Crystal record: Mn2Hf2Ti2Si5 (Ibam)

The starting structure is that of Ti4Cr2Ge5 (Ibam), with Cr replaced by Mn, the Ti on one of its sites replaced by Hf, and Ge replaced by Si.

Method
VASP relaxed the atoms and the lattice in PBE, with PBE PAW potentials (Si, Ti_pv, Mn_pv, Hf_pv), a 520 eV cutoff, Gaussian smearing of 0.1 eV and 5×5×5 k-points along the computed cell's own vectors. The spins are collinear and spin–orbit coupling is left out, so no moment has an orbital part. An atom's moment is the part within a sphere round it, so the atoms' moments needn't add up to the cell's. In a test, such moments on V to Ni lay typically 0.2 to 0.4 μB from measured ordered moments. In a test, a search of spin orders like the one below ended with antiparallel spins for three in four known antiferromagnets, and with parallel ones for seven in eight ferromagnets.

Computing times, on virtual CPUs of a shared Intel Xeon server
Method | k-points | Work | Runs | Total CPU time
PBE (VASP) | 5×5×5 | 1 cell of 22 atoms, relaxed | 7 | 9 h
A total includes any relaxation, mostly from another method's geometry, and further runs for band edges, spin states, other properties or references, whose cells and meshes can differ.

The PBE formation energy is against the pure elements, each relaxed by the same method, and has no fitted corrections. In a test on known compounds, such values lay typically 0.05 eV per atom from measured enthalpies, and over 0.18 in one case of ten. It doesn't show whether the crystal is stable against other compounds.

Structure
The crystal is orthorhombic (Ibam). Its 22-atom cell in POSCAR format:
Mn2Hf2Ti2Si5
1.0
0 0 5.0862
7.8166 0 0
-3.9083 8.2702 2.5431
Si Ti Mn Hf
10 4 4 4
Direct
0.2162 0.9933 0.5675
0.7838 0.0067 0.4325
0.2838 0.4258 0.4325
0.7162 0.5742 0.5675
0.407 0.7016 0.1859
0.593 0.2984 0.8141
0.093 0.5157 0.8141
0.907 0.4843 0.1859
0.25 0 0
0.75 0 0
0.3564 0.0518 0.2872
0.6436 0.9482 0.7128
0.1436 0.7646 0.7128
0.8564 0.2354 0.2872
0.9536 0.2964 0.5929
0.5464 0.7036 0.4071
0.0464 0.7036 0.4071
0.4536 0.2964 0.5929
0.0584 0.2243 0.8831
0.9416 0.7757 0.1169
0.4416 0.3412 0.1169
0.5584 0.6588 0.8831

Spin moments in μB, in the same order of atoms:
PBE: 0.00 0.00 0.00 0.00 0.02 −0.02 −0.02 0.02 0.00 0.00 −0.06 0.06 0.06 −0.06 1.82 −1.82 −1.82 1.82 0.01 −0.01 −0.01 0.01

Results
Net spin moment of the 22-atom cell: PBE gives 0.00 μB
Formation energy: PBE gives −0.595 eV/atom
Volume: PBE gives 14.95 Å³ per atom

In PBE the state given has antiparallel spins that cancel, and no gap or one of under 0.1 eV. Its spins started with sizes of 4 μB on Mn. The crystal was first relaxed from a start with parallel spins, and two other patterns of signs were then tried at that geometry. The lower lay 27 meV per atom of Mn below the first state, so it was relaxed in its turn and is the one given. The first had parallel spins, with a net moment of 6.98 μB for this cell. An order that wasn't tried may lie lower. The relaxation kept the symmetry of the atoms and their starting spins. Any distortions of under 0.02 Å were then averaged out.